Computed properties of Cs2MgICl3 (Immm)

This crystal was built from Cs2MgCl4 (I4/mmm) by replacing 25% of the Cl by I in an ordered pattern.

How was it computed?
The geometry is from r2SCAN (our DFT code, 500 eV cutoff) under symmetry constraints. Values from the hybrid HSE06 (VASP) and PBEsol (VASP) follow a separate relaxation.

Computing times, on virtual CPUs of a shared AMD EPYC server
Method | k-points | One run
r2SCAN (our DFT code) | 5×5×5 | 60 s on 1 CPU
PBEsol (VASP) | 5×5×5 | not given
HSE06 (VASP) | 3×3×3 | not given
One run is the wall time to compute the 7-atom cell from scratch, at fixed geometry with those k-points, plus any analysis of its bands, orbitals and charges, which differs between methods. Semilocal runs correct the energies, forces and stresses of HSE06 (VASP) for a coarse k-mesh, and a single run's time leaves them out.

A machine-learned potential finds that this structure, once disturbed, distorts and gains at least 23 meV per atom. Spin-orbit coupling is left out of the properties listed below, though the crystal holds I. The formation energy's elemental references include the I2 molecule. The HSE06 k-mesh is coarse, which can put its gap about 0.05 eV off.

Where are the atoms?
The crystal is orthorhombic (Immm). Its primitive cell in JSON:
{"lattice_angstrom": [[0.0, -5.7517, 0.0], [-5.1147, 0.0, 0.0], [2.5574, -2.8759, -8.6347]], "species": ["Mg", "I", "Cl", "Cl", "Cl", "Cs", "Cs"], "fractional": [[0.0, 0.0, 0.0], [0.5, 0.0, 0.0], [0.0, 0.5, 0.0], [0.1459, 0.8541, 0.7082], [0.8541, 0.1459, 0.2918], [0.3465, 0.6535, 0.3069], [0.6535, 0.3465, 0.6931]]}

What does the calculation predict?
Property | r2SCAN | HSE06 | PBEsol
Band gap (eV) | 4.52 | 4.95 | 3.88
Formation energy (eV/atom) | −2.063 | −1.887 | −1.841
Volume per atom (Å³) | 36.29 | 36.64 | 35.00
Harmonic-mean electron mass (m_e) | 0.409 | 0.390 | 0.382

In r2SCAN the gap is indirect; the valence edge is mainly I p and Cl p.

What is known of its stability?
At 0 K, r2SCAN finds a vibration that is very soft or unstable, though local-orbital PBEsol+D3(BJ) in the program SIESTA finds no imaginary vibration at the zone centre.